Relaxed structures: Ta2CoRu5

In Ta2CoRu5, a fraction x of the Ta atoms was replaced by W. Every composition used one cell of 8 atoms with 2 of these sites, and the atoms and the lattice relaxed.

Ta2CoRu5 (I4/mmm), relaxed in HISS (our DFT code):
{"group": "I4/mmm", "cell": {"a": 5.361, "c": 7.668}, "sites": [["Co", "2b", 0, 0, 0.5], ["Ru", "2a", 0, 0, 0], ["Ru", "8f", 0.25, 0.25, 0.25], ["Ta", "4c", 0, 0.5, 0]]}

TaWCoRu5 (Immm), relaxed in PBEsol (our DFT code):
{"group": "Immm", "cell": {"a": 5.376, "b": 5.377, "c": 7.584}, "sites": [["Co", "2b", 0, 0.5, 0.5], ["Ru", "2d", 0, 0.5, 0], ["Ru", "8k", 0.25, 0.25, 0.25], ["Ta", "2c", 0, 0, 0.5], ["W", "2a", 0, 0, 0]]}

TaWCoRu5 (Immm), relaxed in LDA (VASP):
{"group": "Immm", "cell": {"a": 5.342, "b": 5.343, "c": 7.542}, "sites": [["Co", "2d", 0, 0.5, 0], ["Ru", "2b", 0, 0.5, 0.5], ["Ru", "8k", 0.25, 0.25, 0.25], ["Ta", "2c", 0, 0, 0.5], ["W", "2a", 0, 0, 0]]}

TaWCoRu5 (Immm), relaxed in OFR2 (VASP):
{"group": "Immm", "cell": {"a": 5.383, "b": 5.384, "c": 7.6}, "sites": [["Co", "2b", 0, 0.5, 0.5], ["Ru", "2d", 0, 0.5, 0], ["Ru", "8k", 0.25, 0.25, 0.25], ["Ta", "2c", 0, 0, 0.5], ["W", "2a", 0, 0, 0]]}

TaWCoRu5 (Immm), relaxed in HSE06 (our DFT code):
{"group": "Immm", "cell": {"a": 5.357, "b": 5.359, "c": 7.621}, "sites": [["Co", "2d", 0, 0.5, 0], ["Ru", "2b", 0, 0.5, 0.5], ["Ru", "8k", 0.25, 0.25, 0.25], ["Ta", "2c", 0, 0, 0.5], ["W", "2a", 0, 0, 0]]}

TaWCoRu5 (Immm), relaxed in HISS (our DFT code):
{"group": "Immm", "cell": {"a": 5.343, "b": 5.352, "c": 7.572}, "sites": [["Co", "2d", 0, 0.5, 0], ["Ru", "2b", 0, 0.5, 0.5], ["Ru", "8k", 0.25, 0.25, 0.25], ["Ta", "2c", 0, 0, 0.5], ["W", "2a", 0, 0, 0]]}

W2CoRu5 (I4/mmm), relaxed in PBEsol (our DFT code):
{"group": "I4/mmm", "cell": {"a": 5.352, "c": 7.549}, "sites": [["Co", "2b", 0, 0, 0.5], ["Ru", "2a", 0, 0, 0], ["Ru", "8f", 0.25, 0.25, 0.25], ["W", "4c", 0, 0.5, 0]]}

W2CoRu5 (I4/mmm), relaxed in LDA (VASP):
{"group": "I4/mmm", "cell": {"a": 5.318, "c": 7.501}, "sites": [["Co", "2b", 0, 0, 0.5], ["Ru", "2a", 0, 0, 0], ["Ru", "8f", 0.25, 0.25, 0.25], ["W", "4c", 0, 0.5, 0]]}

W2CoRu5 (I4/mmm), relaxed in OFR2 (VASP):
{"group": "I4/mmm", "cell": {"a": 5.359, "c": 7.564}, "sites": [["Co", "2b", 0, 0, 0.5], ["Ru", "2a", 0, 0, 0], ["Ru", "8f", 0.25, 0.25, 0.25], ["W", "4c", 0, 0.5, 0]]}

W2CoRu5 (I4/mmm), relaxed in HSE06 (our DFT code):
{"group": "I4/mmm", "cell": {"a": 5.338, "c": 7.556}, "sites": [["Co", "2b", 0, 0, 0.5], ["Ru", "2a", 0, 0, 0], ["Ru", "8f", 0.25, 0.25, 0.25], ["W", "4c", 0, 0.5, 0]]}

W2CoRu5 (I4/mmm), relaxed in HISS (our DFT code):
{"group": "I4/mmm", "cell": {"a": 5.329, "c": 7.501}, "sites": [["Co", "2b", 0, 0, 0.5], ["Ru", "2a", 0, 0, 0], ["Ru", "8f", 0.25, 0.25, 0.25], ["W", "4c", 0, 0.5, 0]]}
